Relaxed structures: CdZnSn2O6

In CdZnSn2O6, one Sn atom in 8 (site 1 of 2) was replaced by Ga, Ge or In. All runs used one cell of 40 atoms, in which the atoms and the lattice relaxed.

Ge substituting for Sn (site 1 of 2) in CdZnSn2O6 (R3), 1 in 8, relaxed in PBEsol:
{"group": "R3", "cell": {"a": 10.729, "c": 14.397}, "sites": [["Cd", "3a", 0, 0, 0.6277], ["Cd", "9b", 0.0055, 0.5004, 0.6302], ["Ge", "3a", 0, 0, 0.8413], ["O", "9b", 0.0013, 0.3473, 0.7547], ["O", "9b", 0.0091, 0.8308, 0.089], ["O", "9b", 0.0148, 0.204, 0.5831], ["O", "9b", 0.0157, 0.6997, 0.5835], ["O", "9b", 0.018, 0.1541, 0.2485], ["O", "9b", 0.1468, 0.1461, 0.7549], ["O", "9b", 0.1614, 0.0237, 0.9058], ["O", "9b", 0.1638, 0.6752, 0.0901], ["Sn", "3a", 0, 0, 0.1505], ["Sn", "9b", 0.1653, 0.8313, 0.1812], ["Sn", "9b", 0.1684, 0.3397, 0.4843], ["Zn", "3a", 0, 0, 0.3641], ["Zn", "9b", 0.0064, 0.5048, 0.3669]]}
